Relaxed structures: LuF3

Hydrostatic pressure was applied to LuF3. The atoms and the lattice relaxed at each pressure.

LuF3 (P-3m1), at 4 GPa, relaxed in PBEsol (VASP) (doubtful):
{"group": "P-3m1", "cell": {"a": 3.752, "c": 4.166}, "sites": [["F", "1a", 0, 0, 0], ["F", "2d", "1/3", "2/3", 0.6207], ["Lu", "1b", 0, 0, 0.5]]}

LuF3 (P-3m1), at 8 GPa, relaxed in PBEsol (VASP) (doubtful):
{"group": "P-3m1", "cell": {"a": 3.705, "c": 4.135}, "sites": [["F", "1a", 0, 0, 0], ["F", "2d", "1/3", "2/3", 0.6284], ["Lu", "1b", 0, 0, 0.5]]}
